Relaxed structures: CuInO2

In CuInO2, a fraction x of the In atoms was replaced by Sc. Every composition used one cell of 12 atoms with 3 of these sites, and the atoms and the lattice relaxed.

CuInO2 (R-3m), relaxed in HSE06 (our DFT code):
{"group": "R-3m", "cell": {"a": 3.31, "c": 17.342}, "sites": [["Cu", "3a", 0, 0, 0], ["In", "3b", 0, 0, 0.5], ["O", "6c", 0, 0, 0.106]]}

CuInO2 (R-3m), relaxed in optPBE-vdW (VASP):
{"group": "R-3m", "cell": {"a": 3.36, "c": 17.618}, "sites": [["Cu", "3a", 0, 0, 0], ["In", "3b", 0, 0, 0.5], ["O", "6c", 0, 0, 0.1056]]}

CuInO2 (started in R-3m), relaxed in AM05 (SIESTA):
{"group": "C2/m", "cell": {"a": 5.765, "b": 3.33, "c": 6.112, "beta": 108.35}, "sites": [["Cu", "2a", 0, 0, 0], ["In", "2d", 0, 0.5, 0.5], ["O", "4i", 0.1053, 0, 0.3163]]}

Cu3ScIn2O6 (C2/m), relaxed in HSE06 (our DFT code):
{"group": "C2/m", "cell": {"a": 5.69, "b": 9.856, "c": 6.058, "beta": 108.24}, "sites": [["Cu", "2a", 0, 0, 0], ["Cu", "4g", 0, 0.3363, 0], ["In", "4h", 0, 0.1667, 0.5], ["O", "4i", 0.1129, 0, 0.3189], ["O", "8j", 0.1031, 0.3367, 0.3191], ["Sc", "2d", 0, 0.5, 0.5]]}

Cu3ScIn2O6 (C2/m), relaxed in optPBE-vdW (VASP):
{"group": "C2/m", "cell": {"a": 5.762, "b": 9.983, "c": 6.146, "beta": 108.18}, "sites": [["Cu", "2a", 0, 0, 0], ["Cu", "4g", 0, 0.3371, 0], ["In", "4h", 0, 0.1667, 0.5], ["O", "4i", 0.1148, 0, 0.3179], ["O", "8j", 0.1018, 0.3377, 0.3181], ["Sc", "2d", 0, 0.5, 0.5]]}

Cu3ScIn2O6 (C2/m), relaxed in AM05 (SIESTA):
{"group": "C2/m", "cell": {"a": 5.708, "b": 9.891, "c": 6.066, "beta": 108.26}, "sites": [["Cu", "2a", 0, 0, 0], ["Cu", "4g", 0, 0.3369, 0], ["In", "4h", 0, 0.1666, 0.5], ["O", "4i", 0.1157, 0, 0.3176], ["O", "8j", 0.1011, 0.3382, 0.3178], ["Sc", "2d", 0, 0.5, 0.5]]}

Cu3Sc2InO6 (C2/m), relaxed in HSE06 (our DFT code):
{"group": "C2/m", "cell": {"a": 5.636, "b": 9.763, "c": 6.024, "beta": 108.14}, "sites": [["Cu", "2b", 0, 0.5, 0], ["Cu", "4g", 0, 0.1707, 0], ["In", "2c", 0, 0, 0.5], ["O", "4i", 0.0995, 0.5, 0.3203], ["O", "8j", 0.1105, 0.1705, 0.3203], ["Sc", "4h", 0, 0.3333, 0.5]]}

Cu3Sc2InO6 (C2/m), relaxed in PBEsol (our DFT code):
{"group": "C2/m", "cell": {"a": 5.612, "b": 9.724, "c": 5.985, "beta": 108.12}, "sites": [["Cu", "2b", 0, 0.5, 0], ["Cu", "4g", 0, 0.1734, 0], ["In", "2c", 0, 0, 0.5], ["O", "4i", 0.0981, 0.5, 0.3189], ["O", "8j", 0.1109, 0.1712, 0.3188], ["Sc", "4h", 0, 0.3333, 0.5]]}

Cu3Sc2InO6 (C2/m), relaxed in r2SCAN (our DFT code):
{"group": "C2/m", "cell": {"a": 5.627, "b": 9.748, "c": 6.014, "beta": 108.14}, "sites": [["Cu", "2b", 0, 0.5, 0], ["Cu", "4g", 0, 0.1718, 0], ["In", "2c", 0, 0, 0.5], ["O", "4i", 0.0991, 0.5, 0.3191], ["O", "8j", 0.1102, 0.1706, 0.319], ["Sc", "4h", 0, 0.3333, 0.5]]}

Cu3Sc2InO6 (C2/m), relaxed in optPBE-vdW (VASP):
{"group": "C2/m", "cell": {"a": 5.691, "b": 9.86, "c": 6.11, "beta": 108.04}, "sites": [["Cu", "2b", 0, 0.5, 0], ["Cu", "4g", 0, 0.1719, 0], ["In", "2c", 0, 0, 0.5], ["O", "4i", 0.0974, 0.5, 0.3195], ["O", "8j", 0.1113, 0.1714, 0.3195], ["Sc", "4h", 0, 0.3333, 0.5]]}

CuScO2 (R-3m), relaxed in HSE06 (our DFT code):
{"group": "R-3m", "cell": {"a": 3.223, "c": 17.055}, "sites": [["Cu", "3a", 0, 0, 0], ["O", "6c", 0, 0, 0.1074], ["Sc", "3b", 0, 0, 0.5]]}

CuScO2 (R-3m), relaxed in optPBE-vdW (VASP):
{"group": "R-3m", "cell": {"a": 3.246, "c": 17.298}, "sites": [["Cu", "3a", 0, 0, 0], ["O", "6c", 0, 0, 0.1072], ["Sc", "3b", 0, 0, 0.5]]}
